Trigonal Nb2Mo2CN3 from first principles

The starting structure is that of MoN (P6_3/mmc), with 1/4 of the N replaced by C and 1/2 of the Mo replaced by Nb in one ordered arrangement.

We optimised the atoms and lattice with plane-wave r2SCAN in our DFT code, keeping the symmetry. For comparison we relaxed it with PBEsol (our DFT code).

Computing times, on virtual CPUs of a shared AMD EPYC server
Method | k-points | One run
r2SCAN (our DFT code) | 16×16×4 | 71 s on 1 CPU
PBEsol (our DFT code) | 16×16×4 | 46 s on 1 CPU
r2SCAN+SOC (our DFT code) | 16×16×4 | 3 min on 1 CPU
HSE06 (our DFT code) | 13×13×3 | 42 s on 6 CPUs
RPA@r2SCAN (VASP) | n/a | not given
PBEsol+DMFT (w2dynamics) | 20×20×4 | not given
One run is the wall time to compute the 8-atom cell from scratch, at fixed geometry with those k-points, plus any analysis of its bands, orbitals and charges, which differs between methods. The RPA's time for a cell covers about twenty starts of its program, on the primitive cell and several k-meshes, which count as one run. DMFT's k-points and times are for primitive cells, which can have fewer atoms, and one run covers its bands and all the iterations of its loop.

The formation energy's elemental references include diamond-cubic C. The resistivity is only the part that phonons cause in a perfect, ordered crystal, by the Boltzmann equation with harmonic phonons and no thermal expansion. In tests, half of 74 compounds measured 1.1 to 2 times r2SCAN's value, or 1.2 to 2.1 times PBEsol's, in part from their defects. A quarter measured more, carbides often several times as much, and a few about a third less than was computed. The mean over directions is the inverse of the mean conductivity, and is near a polycrystal's value.

The crystal is trigonal (P3m1). Its primitive cell in extended XYZ format, in Å:
8
Lattice="2.8992 0 0 -1.4496 2.5108 0 0 0 11.54" pbc="T T T"
C 0 0 10
N 1.45 0.837 4.246
N 0 0 7.274
N 1.45 0.837 1.554
Nb 0 1.674 5.775
Nb 0 1.674 11.527
Mo 0 1.674 2.895
Mo 0 1.674 8.658

Formation energy (eV/atom): r2SCAN gives −0.728, PBEsol gives −0.777
Volume per atom (Å³): r2SCAN gives 10.50, PBEsol gives 10.31
Resistivity from phonons at 300 K (mean over directions), in μΩ cm: r2SCAN gives 21.4, PBEsol gives 16.4
Bulk modulus (GPa): PBEsol gives 351

It has no band gap in r2SCAN, and the states at the Fermi level are mainly Nb d and Mo d. It has none in HSE06 either. The machine-learned potential PET-MAD-S 1.6 disagrees on the bulk modulus, giving 262 GPa. Dynamical mean-field theory (PBEsol+DMFT in w2dynamics; U = 3.7 eV and J = 0.53 eV on Mo d; U = 3.1 eV and J = 0.48 eV on Nb d; a static U of 6 eV on N p) describes the paramagnet at 600 K. Such results depend on U and J, and some true Mott insulators stay metals. The paramagnet is a Fermi liquid. It has a mass enhancement of 1.1 and no large unscreened d moment.

At 0 K, r2SCAN finds no imaginary vibration in a supercell of 400 atoms. The RPA's numerical error is about 5 meV per atom in a crystal with a clear gap and 15 in one without, or at times three times that, so it doesn't resolve smaller differences. In RPA@r2SCAN (VASP), at the r2SCAN geometry, this crystal's formation energy from the elements is −0.646 eV/atom.